Crystal record: Ti4TaCu3 (P4/mmm)

Ti4TaCu3 was built from Ti4MoCu3 (P4/mmm) by replacing Mo by Ta.

Method
PBEsol: plane-wave DFT (our DFT code), gave the structure
HSE06: hybrid DFT (our DFT code), relaxed for itself
MACE-MPA-0: machine-learned potential, relaxed for itself

Computing times, on virtual CPUs of a shared Intel Xeon server
Method | k-points | One run
PBEsol (our DFT code) | 11×11×3 | 65 s on 1 CPU
r2SCAN (our DFT code) | 11×11×3 | 59 s on 1 CPU
OFR2 (VASP) | 11×11×3 | not given
HSE06 (our DFT code) | 9×9×3 | 95 s on 4 CPUs
MACE-MPA-0 | n/a | under 1 s on 1 CPU
PBEsol+DMFT (w2dynamics) | 12×12×2 | not given
One run is the wall time to compute the 8-atom cell from scratch, at fixed geometry with those k-points, plus any analysis of its bands, orbitals and charges, which differs between methods. DMFT's k-points and times are for primitive cells, which can have fewer atoms, and one run covers its bands and all the iterations of its loop.

The cell's proportions changed by 48% as it relaxed. HSE06 tends to make a metal's bands too wide and its moments too large, so a GGA is often nearer to measurement. The density of states is a broadened average over interpolated bands, and can be 20% or more from the value at the Fermi level itself.

Structure
The crystal is tetragonal (P4/mmm). Its primitive cell in fractional coordinates:
a, b, c = 2.745, 2.745, 15.545 Å; α, β, γ = 90°, 90°, 90°
Ti 0 0 0.1426
Ti 0 0 0.8574
Ti 0 0 0.3809
Ti 0 0 0.6191
Cu 0.5 0.5 0.5
Cu 0.5 0.5 0.2622
Cu 0.5 0.5 0.7378
Ta 0.5 0.5 0

Properties
Formation energy (eV/atom): PBEsol gives −0.035, HSE06 gives 0.036, MACE-MPA-0 gives −0.036
Volume per atom (Å³): PBEsol gives 14.64, HSE06 gives 15.26, MACE-MPA-0 gives 15.31
Bulk modulus (GPa): PBEsol gives 143, MACE-MPA-0 gives 124
Density of states at E_F (states/eV per atom): PBEsol gives 1.26, HSE06 gives 0.73
Shear modulus (GPa): PBEsol gives 33, MACE-MPA-0 gives 27
Debye temperature from elasticity (K): PBEsol gives 280, MACE-MPA-0 gives 256

It has no band gap in PBEsol, and the states at the Fermi level are mainly Ti d. It has none in HSE06 either. Dynamical mean-field theory (PBEsol+DMFT in w2dynamics; U = 3.7 eV and J = 0.57 eV on Ti d) describes the paramagnet at 600 K. Such results depend on U and J. The paramagnet is a Fermi liquid. It has a mass enhancement of 1.3 and no large unscreened d moment.

Stability
At 0 K, PBEsol finds no imaginary vibration at the zone centre, though MACE-MPA-0 finds it unstable, with imaginary vibration in a supercell of 32 atoms (down to 40i cm⁻¹).